Relaxed structures: LaMnRuP2

In LaMnRuP2, every Ru atom was replaced by Co, Cu or Ir. Each began in the structure of LaMnRuP2, and the atoms and the lattice relaxed within its symmetry.

LaMnRuP2 (F222), relaxed in PBEsol (VASP):
{"group": "F222", "cell": {"a": 5.647, "b": 10.114, "c": 16.936}, "sites": [["La", "4a", 0, 0, 0], ["La", "8g", 0, 0, 0.3329], ["Mn", "4c", 0.25, 0.25, 0.25], ["Mn", "8h", 0.25, 0.25, 0.0824], ["P", "8f", 0, 0.1426, 0.5], ["P", "16k", 0.0173, 0.1444, 0.1664], ["Ru", "4d", 0.25, 0.25, 0.75], ["Ru", "8h", 0.25, 0.25, 0.5838]]}
